Relaxed structures: Mn3O4

In Mn3O4, every Mn atom was replaced by Fe or Zn. Each began in the structure of Mn3O4, and the atoms and the lattice relaxed within its symmetry.

Zn3O4 (Fd-3m), held on the lattice of Mn3O4, relaxed in PBEsol (VASP):
{"group": "Fd-3m", "origin": 2, "cell": {"a": 8.372}, "sites": [["O", "32e", 0.0083, 0.0083, 0.7417], ["Zn", "8a", 0.125, 0.125, 0.125], ["Zn", "16d", 0, 0, 0.5]]}
